Crystal record: Ti5Ta (P-62m)

The starting structure is a calculated one from the Open Quantum Materials Database.

We optimised the atoms and lattice with plane-wave r2SCAN in our DFT code, keeping the symmetry. We then ran the hybrid HSE06 (our DFT code) and the hybrid HSEsol+SOC (our DFT code) on the result. For comparison we relaxed it with PBEsol (our DFT code).

Computing times, on virtual CPUs of a shared AMD EPYC server
Method | k-points | One run
r2SCAN (our DFT code) | 9×9×9 | 53 s on 1 CPU
r2SCAN (VASP) | 9×9×9 | not given
PBEsol (our DFT code) | 9×9×9 | 34 s on 1 CPU
r2SCAN+rVV10 (our DFT code) | 9×9×9 | 43 s on 1 CPU
SCAN+rVV10 (VASP) | 9×9×9 | not given
HSE06 (our DFT code) | 7×7×7 | 62 s on 4 CPUs
HSEsol+SOC (our DFT code) | 7×7×7 | 2.1 min on 16 CPUs
One run is the wall time to compute the 6-atom cell from scratch, at fixed geometry with those k-points, plus any analysis of its bands, orbitals and charges, which differs between methods.

HSE06 tends to make a metal's bands too wide and its moments too large, so a GGA is often nearer to measurement. HSEsol+SOC tends to make a metal's bands too wide and its moments too large, so a GGA is often nearer to measurement. HSEsol is HSE06's screened hybrid on PBEsol in place of PBE. The density of states is a broadened average over interpolated bands, and can be 20% or more from the value at the Fermi level itself.

{"space_group": "P-62m (No. 189)", "abc_angstrom": [5.077, 5.077, 4.699], "angles": [90, 90, 120], "sites": [["Ti", "2c", 0.3333, 0.6667, 0], ["Ti", "3g", 0, 0.3309, 0.5], ["Ta", "1a", 0, 0, 0]]}

Property | Method and value
Formation energy (eV/atom) | r2SCAN gives 0.058, PBEsol gives 0.058
Volume per atom (Å³) | r2SCAN gives 17.48, PBEsol gives 16.94
Density of states at E_F (states/eV per atom) | r2SCAN gives 1.35, HSE06 gives 0.95, PBEsol gives 1.50, HSEsol+SOC gives 0.95
Highest phonon at Γ (cm⁻¹) | PBEsol gives 274

It has no band gap in r2SCAN, and the states at the Fermi level are mainly Ti d. It has none in HSE06 or HSEsol+SOC either.

At 0 K, PBEsol finds it unstable against strain. In r2SCAN it is unstable against its elements.